Crystal record: LuTi3N4 (Pm-3m)

LuTi3N4 was built from LuN (Fm-3m) by replacing 75% of the Lu by Ti in an ordered pattern.

VASP relaxed the cell in PBEsol, with PBE PAW potentials (N, Ti_sv, Lu), a 520 eV cutoff, Gaussian smearing of 0.1 eV. A copy was also relaxed with the machine-learned potential PET-OMAD-S.

Computing times, on virtual CPUs of a shared server
Method | k-points | One run
PBEsol (VASP) | 8×8×8 | 64 s on 1 CPU
LAK (VASP) | 8×8×8 | 6.3 min on 1 CPU
PET-OMAD-S | n/a | under 1 s on 1 CPU
One run is the wall time to compute the 8-atom cell from scratch, at fixed geometry with those k-points, plus any analysis of its bands, orbitals and charges, which differs between methods.

The thermal expansion is from quasi-harmonic theory to first order, for the perfect crystal. Against 85 measured crystals, PBEsol's mean coefficient was typically 8% off in insulators and 12% in metals, mostly too low, and one time in ten a quarter off or more. The phonons were computed in supercells, with k-meshes of their own and a smearing of 0.3 eV. The learned potential's expansion is only a rough guide: typically 10% off PBEsol's, and at times a third or more. A metal's electrons add a small part, which the learned potential leaves out. The heat capacity is that of harmonic phonons and any free electrons at the static lattice, with the work of expansion. Against 97 measured crystals, PBEsol's heat capacity was typically 1.5% off, and one time in ten 5% or more.

The crystal is cubic (Pm-3m). Its primitive cell in extended XYZ format, in Å:
8
Lattice="0 0 4.3383 4.3383 0 0 0 4.3383 0" pbc="T T T"
N 2.169 2.169 2.169
N 0 0 2.169
N 2.169 0 0
N 0 2.169 0
Ti 0 0 0
Ti 2.169 2.169 0
Ti 0 2.169 2.169
Lu 2.169 0 2.169

Property | Method and value
Formation energy (eV/atom) | PBEsol gives −1.824, PET-OMAD-S gives −1.780
Volume per atom (Å³) | PBEsol gives 10.21, PET-OMAD-S gives 10.14
Mean linear thermal expansion coefficient at 300 K (10⁻⁶/K) | PBEsol gives 8.20, PET-OMAD-S gives 5.64
Heat capacity at constant pressure at 300 K (J/(K·mol of atoms)) | PBEsol gives 19.8, PET-OMAD-S gives 19.3

It has no band gap in PBEsol, and the states at the Fermi level are mainly Ti d.

At 0 K, PBEsol finds no imaginary vibration at the zone centre. Its PBEsol energy of mixing from LuN and TiN in the Fm-3m structure is +131 meV/atom.